Crystal record: Au2AgCu2In2 (C2/m)

This crystal was modelled from Au2AgCu2Ga2 (C2/m) by replacing Ga by In.

The geometry is from r2SCAN (our DFT code, 500 eV cutoff) under symmetry constraints. Values from PBEsol (VASP) and the machine-learned potential PET-OMAD-S follow a separate relaxation.

Computing times, on virtual CPUs of a shared AMD EPYC server
Method | k-points | One run
r2SCAN (our DFT code) | 13×13×6 | 1.7 min on 2 CPUs
r2SCAN (VASP) | 13×13×6 | not given
PBEsol (VASP) | 13×13×6 | not given
HSE06 (our DFT code) | 11×11×5 | 72 s on 12 CPUs
PET-OMAD-S | n/a | under 1 s on 1 CPU
One run is the wall time to compute the 7-atom cell from scratch, at fixed geometry with those k-points, plus any analysis of its bands, orbitals and charges, which differs between methods.

The cell's proportions changed by 49% as it relaxed. The density of states is a broadened average over interpolated bands, and can be 20% or more from the value at the Fermi level itself.

Formation energy (eV/atom): r2SCAN gives −0.070, PBEsol gives −0.067, PET-OMAD-S gives −0.058
Volume per atom (Å³): r2SCAN gives 17.14, PBEsol gives 16.61, PET-OMAD-S gives 16.62
Bulk modulus (GPa): PET-OMAD-S gives 94
Density of states at E_F (states/eV per atom): r2SCAN gives 0.25, PBEsol gives 0.27

It has no band gap in r2SCAN. It has none in HSE06 either.

At 0 K, PET-OMAD-S finds no imaginary vibration in a supercell of 56 atoms.

The crystal is monoclinic (C2/m). Its primitive cell in fractional coordinates:
a, b, c = 5, 5, 6.36 Å; α, β, γ = 98.69°, 98.69°, 49.93°
Cu 0.121 0.121 0.428
Cu 0.879 0.879 0.572
In 0.3976 0.3976 0.2797
In 0.6024 0.6024 0.7203
Ag 0 0 0
Au 0.305 0.305 0.8048
Au 0.695 0.695 0.1952